Relaxed structures: TiTaB3

Films of TiTaB3 with (001) faces were cut to different thicknesses. Each has the bulk's composition, and bare surfaces. Indices refer to the conventional cell of the ordered crystal (Cmcm). The in-plane lattice was held at the bulk's, and all atoms relaxed.

TiTaB3 (Cmcm), relaxed in PBEsol:
{"group": "Cmcm", "cell": {"a": 3.233, "b": 19.144, "c": 3.068}, "sites": [["B", "4c", 0, 0.3376, 0.25], ["B", "4c", 0, 0.3868, 0.75], ["B", "4c", 0, 0.4775, 0.75], ["Ta", "4c", 0, 0.2026, 0.25], ["Ti", "4c", 0, 0.068, 0.75]]}

The (001) surface of TiTaB3 (Cmcm), 6.1 Å film, relaxed in r2SCAN:
20
Lattice="9.738 -0.007 0 -0.5426 3.2122 0 0 0 17.6014" pbc="T T F"
Ta 3.788 0.64 6.494
B 1.889 1.971 6.517
Ti 7.883 2.983 6.541
B 6.43 1.086 6.571
B 0.177 1.682 6.571
Ti 1.314 0.222 7.966
B 9.034 1.526 8.033
B 2.84 2.132 8.022
Ta 5.327 2.552 7.977
B 7.321 1.237 8.061
B 1.874 1.968 9.541
Ta 3.868 0.653 9.624
B 6.356 1.074 9.58
B 0.162 1.679 9.568
Ti 7.881 2.983 9.635
B 9.019 1.523 11.03
B 2.765 2.119 11.03
Ti 1.313 0.222 11.06
B 7.307 1.234 11.085
Ta 5.407 2.565 11.108

The (001) surface of TiTaB3 (Cmcm), 6.1 Å film, relaxed in PBEsol:
20
Lattice="9.7074 0.0004 0 -0.5385 3.1878 0 0 0 17.6014" pbc="T T F"
Ta 3.787 0.64 6.497
B 1.883 1.957 6.529
B 6.403 1.081 6.58
B 0.176 1.669 6.576
Ti 7.861 2.967 6.559
Ti 1.309 0.221 7.978
B 9.006 1.521 8.037
B 2.832 2.118 8.018
Ta 5.311 2.536 7.985
B 7.297 1.232 8.062
B 1.872 1.956 9.539
Ta 3.858 0.652 9.617
B 6.337 1.07 9.583
B 0.163 1.667 9.565
Ti 7.86 2.967 9.624
Ti 1.308 0.221 11.042
B 8.993 1.519 11.025
B 2.766 2.107 11.022
B 7.286 1.231 11.072
Ta 5.382 2.548 11.105

The (001) surface of TiTaB3 (Cmcm), 7.7 Å film, relaxed in r2SCAN:
25
Lattice="9.738 -0.007 0 -0.5426 3.2122 0 0 0 19.1352" pbc="T T F"
Ta 3.778 0.638 6.487
B 1.885 1.97 6.523
Ti 7.893 2.985 6.519
B 6.423 1.085 6.553
B 0.17 1.681 6.565
Ta 5.332 2.553 7.948
Ti 1.301 0.22 7.977
B 7.316 1.236 8.038
B 9.037 1.526 8.038
B 2.843 2.132 8.024
Ta 3.849 0.65 9.568
B 6.375 1.077 9.568
B 0.154 1.678 9.568
B 1.879 1.969 9.568
Ti 7.903 2.987 9.568
B 7.316 1.236 11.097
B 9.037 1.526 11.097
B 2.843 2.132 11.111
Ti 1.301 0.22 11.158
Ta 5.332 2.553 11.187
Ta 3.778 0.638 12.648
B 6.423 1.085 12.582
B 0.17 1.681 12.57
B 1.885 1.97 12.612
Ti 7.893 2.985 12.616

The (001) surface of TiTaB3 (Cmcm), 7.7 Å film, relaxed in PBEsol:
25
Lattice="9.7074 0.0004 0 -0.5385 3.1878 0 0 0 19.1352" pbc="T T F"
Ta 3.774 0.637 6.495
B 1.88 1.957 6.539
Ti 7.872 2.969 6.542
B 6.4 1.081 6.562
B 0.171 1.668 6.574
Ti 1.297 0.219 7.992
B 7.294 1.232 8.042
B 9.009 1.522 8.043
B 2.834 2.118 8.026
Ta 5.317 2.537 7.958
Ta 3.839 0.648 9.568
B 6.354 1.073 9.568
B 0.154 1.665 9.568
B 1.877 1.956 9.568
Ti 7.879 2.97 9.568
Ti 1.297 0.219 11.143
B 7.294 1.232 11.093
B 9.009 1.522 11.092
B 2.834 2.118 11.109
Ta 5.317 2.537 11.177
Ta 3.774 0.637 12.64
B 6.4 1.081 12.573
B 0.171 1.668 12.561
B 1.88 1.957 12.596
Ti 7.872 2.969 12.594

The (001) surface of TiTaB3 (Cmcm), 9.2 Å film, relaxed in r2SCAN:
30
Lattice="9.738 -0.007 0 -0.5426 3.2122 0 0 0 20.669" pbc="T T F"
Ta 3.775 0.638 6.483
B 1.883 1.97 6.508
Ti 7.898 2.986 6.532
B 6.419 1.084 6.56
B 0.166 1.68 6.568
Ta 5.33 2.552 7.941
Ti 1.299 0.219 7.96
B 7.319 1.236 8.043
B 9.036 1.526 8.041
B 2.843 2.132 8.013
Ta 3.845 0.65 9.538
B 6.376 1.077 9.569
B 0.155 1.678 9.575
B 1.882 1.97 9.556
Ti 7.898 2.986 9.571
Ti 1.297 0.219 11.098
B 7.314 1.235 11.112
B 9.04 1.527 11.094
B 2.819 2.128 11.1
Ta 5.35 2.556 11.131
B 0.159 1.679 12.628
B 1.877 1.969 12.626
Ta 3.865 0.653 12.728
B 6.352 1.073 12.656
Ti 7.897 2.986 12.709
Ti 1.297 0.219 14.137
B 9.03 1.525 14.101
B 2.777 2.121 14.109
B 7.312 1.235 14.161
Ta 5.421 2.568 14.186

The (001) surface of TiTaB3 (Cmcm), 9.2 Å film, relaxed in PBEsol:
30
Lattice="9.7074 0.0004 0 -0.5385 3.1878 0 0 0 20.669" pbc="T T F"
Ta 3.771 0.637 6.492
B 1.878 1.957 6.529
B 6.397 1.08 6.572
B 0.168 1.668 6.579
Ti 7.875 2.97 6.555
Ti 1.294 0.219 7.982
B 9.009 1.522 8.048
B 2.835 2.118 8.017
Ta 5.315 2.537 7.954
B 7.296 1.232 8.05
Ta 3.835 0.648 9.542
B 6.356 1.074 9.572
B 0.156 1.666 9.576
B 1.879 1.957 9.559
Ti 7.875 2.97 9.576
Ti 1.294 0.219 11.093
B 7.29 1.231 11.11
B 9.013 1.522 11.093
B 2.813 2.114 11.097
Ta 5.334 2.54 11.127
B 0.16 1.666 12.621
B 1.873 1.956 12.619
Ta 3.854 0.651 12.715
B 6.334 1.07 12.652
Ti 7.875 2.97 12.687
Ti 1.294 0.219 14.114
B 7.291 1.232 14.14
B 9.001 1.52 14.09
B 2.772 2.108 14.097
Ta 5.398 2.551 14.177

The (001) surface of TiTaB3 (Cmcm), 10.7 Å film, relaxed in r2SCAN:
35
Lattice="9.738 -0.007 0 -0.5426 3.2122 0 0 0 22.2028" pbc="T T F"
Ta 3.762 0.636 6.482
B 1.878 1.969 6.513
Ti 7.907 2.987 6.53
B 6.428 1.086 6.552
B 0.166 1.68 6.562
Ta 5.333 2.553 7.928
Ti 1.298 0.219 7.981
B 7.323 1.237 8.034
B 9.041 1.527 8.04
B 2.836 2.131 8.015
Ta 3.846 0.65 9.536
B 6.384 1.078 9.559
B 0.156 1.678 9.576
B 1.878 1.969 9.56
Ti 7.902 2.987 9.566
Ti 1.299 0.219 11.101
B 7.312 1.235 11.101
B 9.041 1.527 11.101
B 2.819 2.128 11.101
Ta 5.35 2.556 11.101
B 6.384 1.078 12.644
B 0.156 1.678 12.627
B 1.878 1.969 12.642
Ti 7.902 2.987 12.637
Ta 3.846 0.65 12.666
Ti 1.298 0.219 14.222
B 7.323 1.237 14.168
B 9.041 1.527 14.163
B 2.836 2.131 14.188
Ta 5.333 2.553 14.275
B 0.166 1.68 15.641
Ta 3.762 0.636 15.721
B 6.428 1.086 15.65
B 1.878 1.969 15.69
Ti 7.907 2.987 15.673

The (001) surface of TiTaB3 (Cmcm), 10.7 Å film, relaxed in PBEsol:
35
Lattice="9.7074 0.0004 0 -0.5385 3.1878 0 0 0 22.2028" pbc="T T F"
Ta 3.76 0.635 6.494
B 1.873 1.956 6.532
B 6.405 1.082 6.566
B 0.167 1.668 6.576
Ti 7.883 2.971 6.554
Ta 5.317 2.537 7.945
Ti 1.293 0.218 8.001
B 7.3 1.233 8.044
B 9.013 1.522 8.049
B 2.829 2.117 8.021
Ta 3.835 0.648 9.543
B 6.364 1.075 9.564
B 0.156 1.666 9.58
B 1.875 1.956 9.565
Ti 7.88 2.97 9.573
Ti 1.294 0.219 11.101
B 7.289 1.231 11.101
B 9.013 1.522 11.101
B 2.812 2.114 11.101
Ta 5.334 2.54 11.101
B 6.364 1.075 12.639
B 0.156 1.666 12.623
B 1.875 1.956 12.638
Ti 7.88 2.97 12.63
Ta 3.835 0.648 12.66
Ti 1.293 0.218 14.202
B 7.3 1.233 14.159
B 9.013 1.522 14.153
B 2.829 2.117 14.182
Ta 5.317 2.537 14.258
B 6.405 1.082 15.637
B 0.167 1.668 15.627
Ti 7.883 2.971 15.649
Ta 3.76 0.635 15.708
B 1.873 1.956 15.67
